Relaxed structures: Cs2Zn3ZrF12

Biaxial strain was applied to Cs2Zn3ZrF12 in the (0001) plane. Positive strain is tensile. The atoms and the rest of the lattice relaxed, so that the only stress is the imposed one.

Cs2Zn3ZrF12 (R-3m), relaxed in r2SCAN (VASP) (doubtful):
{"group": "R-3m", "cell": {"a": 7.396, "c": 19.339}, "sites": [["Cs", "6c", 0, 0, 0.102], ["F", "18h", 0.0712, 0.5356, 0.109], ["F", "18h", 0.0714, 0.5357, 0.3501], ["Zn", "9e", 0, 0.5, 0], ["Zr", "3b", 0, 0, 0.5]]}

Cs2Zn3ZrF12 (R-3m), relaxed in LDA (GPAW):
{"group": "R-3m", "cell": {"a": 7.192, "c": 18.804}, "sites": [["Cs", "6c", 0, 0, 0.102], ["F", "18h", 0.0671, 0.5335, 0.3517], ["F", "18h", 0.0672, 0.5336, 0.1091], ["Zn", "9e", 0, 0.5, 0], ["Zr", "3b", 0, 0, 0.5]]}

Cs2Zn3ZrF12 (R-3m), +1.2% biaxial strain in the (0001) plane, relaxed in r2SCAN (VASP) (doubtful):
{"group": "R-3m", "cell": {"a": 7.486, "c": 19.151}, "sites": [["Cs", "6c", 0, 0, 0.1019], ["F", "18h", 0.0728, 0.5364, 0.1091], ["F", "18h", 0.0736, 0.5368, 0.3493], ["Zn", "9e", 0, 0.5, 0], ["Zr", "3b", 0, 0, 0.5]]}

Cs2Zn3ZrF12 (R-3m), +1.2% biaxial strain in the (0001) plane, relaxed in PBE (ABINIT):
{"group": "R-3m", "cell": {"a": 7.577, "c": 19.716}, "sites": [["Cs", "6c", 0, 0, 0.1011], ["F", "18h", 0.0738, 0.5369, 0.3494], ["F", "18h", 0.0762, 0.5381, 0.1094], ["Zn", "9e", 0, 0.5, 0], ["Zr", "3b", 0, 0, 0.5]]}

Cs2Zn3ZrF12 (R-3m), +1.2% biaxial strain in the (0001) plane, relaxed in LDA (CP2K):
{"group": "R-3m", "cell": {"a": 7.339, "c": 18.861}, "sites": [["Cs", "6c", 0, 0, 0.1019], ["F", "18h", 0.0693, 0.5346, 0.35], ["F", "18h", 0.0696, 0.5348, 0.1095], ["Zn", "9e", 0, 0.5, 0], ["Zr", "3b", 0, 0, 0.5]]}

Cs2Zn3ZrF12 (R-3m), +2.4% biaxial strain in the (0001) plane, relaxed in r2SCAN (VASP) (doubtful):
{"group": "R-3m", "cell": {"a": 7.574, "c": 18.974}, "sites": [["Cs", "6c", 0, 0, 0.1022], ["F", "18h", 0.0745, 0.5373, 0.1091], ["F", "18h", 0.0758, 0.5379, 0.3488], ["Zn", "9e", 0, 0.5, 0], ["Zr", "3b", 0, 0, 0.5]]}

Cs2Zn3ZrF12 (R-3m), +2.4% biaxial strain in the (0001) plane, relaxed in PBE (ABINIT):
{"group": "R-3m", "cell": {"a": 7.667, "c": 19.53}, "sites": [["Cs", "6c", 0, 0, 0.1012], ["F", "18h", 0.0758, 0.5379, 0.349], ["F", "18h", 0.0782, 0.5391, 0.1093], ["Zn", "9e", 0, 0.5, 0], ["Zr", "3b", 0, 0, 0.5]]}

Cs2Zn3ZrF12 (R-3m), +2.4% biaxial strain in the (0001) plane, relaxed in LDA (CP2K):
{"group": "R-3m", "cell": {"a": 7.426, "c": 18.694}, "sites": [["Cs", "6c", 0, 0, 0.1016], ["F", "18h", 0.0712, 0.5356, 0.1097], ["F", "18h", 0.0714, 0.5357, 0.3489], ["Zn", "9e", 0, 0.5, 0], ["Zr", "3b", 0, 0, 0.5]]}

Cs2Zn3ZrF12 (R-3m), +3.6% biaxial strain in the (0001) plane, relaxed in r2SCAN (VASP) (doubtful):
{"group": "R-3m", "cell": {"a": 7.663, "c": 18.798}, "sites": [["Cs", "6c", 0, 0, 0.1028], ["F", "18h", 0.0762, 0.5381, 0.1092], ["F", "18h", 0.0779, 0.5389, 0.3485], ["Zn", "9e", 0, 0.5, 0], ["Zr", "3b", 0, 0, 0.5]]}

Cs2Zn3ZrF12 (R-3m), +3.6% biaxial strain in the (0001) plane, relaxed in PBE (ABINIT):
{"group": "R-3m", "cell": {"a": 7.757, "c": 19.346}, "sites": [["Cs", "6c", 0, 0, 0.1017], ["F", "18h", 0.0777, 0.5388, 0.3489], ["F", "18h", 0.0801, 0.54, 0.1092], ["Zn", "9e", 0, 0.5, 0], ["Zr", "3b", 0, 0, 0.5]]}

Cs2Zn3ZrF12 (R-3m), +3.6% biaxial strain in the (0001) plane, relaxed in LDA (GPAW):
{"group": "R-3m", "cell": {"a": 7.45, "c": 18.297}, "sites": [["Cs", "6c", 0, 0, 0.1012], ["F", "18h", 0.072, 0.536, 0.1095], ["F", "18h", 0.0734, 0.5367, 0.3491], ["Zn", "9e", 0, 0.5, 0], ["Zr", "3b", 0, 0, 0.5]]}

Cs2Zn3ZrF12 (R-3m), +3.6% biaxial strain in the (0001) plane, other dimensions held, relaxed in r2SCAN (VASP) (doubtful):
{"group": "R-3m", "cell": {"a": 7.663, "c": 19.338}, "sites": [["Cs", "6c", 0, 0, 0.0995], ["F", "18h", 0.078, 0.539, 0.3476], ["F", "18h", 0.0794, 0.5397, 0.1086], ["Zn", "9e", 0, 0.5, 0], ["Zr", "3b", 0, 0, 0.5]]}

Cs2Zn3ZrF12 (R-3m), +3.6% biaxial strain in the (0001) plane, other dimensions held, relaxed in PBE (ABINIT):
{"group": "R-3m", "cell": {"a": 7.757, "c": 19.899}, "sites": [["Cs", "6c", 0, 0, 0.0988], ["F", "18h", 0.078, 0.539, 0.3477], ["F", "18h", 0.0824, 0.5412, 0.1092], ["Zn", "9e", 0, 0.5, 0], ["Zr", "3b", 0, 0, 0.5]]}

Cs2Zn3ZrF12 (R-3m), +3.6% biaxial strain in the (0001) plane, other dimensions held, relaxed in LDA (CP2K):
{"group": "R-3m", "cell": {"a": 7.513, "c": 19.023}, "sites": [["Cs", "6c", 0, 0, 0.0985], ["F", "18h", 0.0736, 0.5368, 0.3478], ["F", "18h", 0.0765, 0.5383, 0.1089], ["Zn", "9e", 0, 0.5, 0], ["Zr", "3b", 0, 0, 0.5]]}
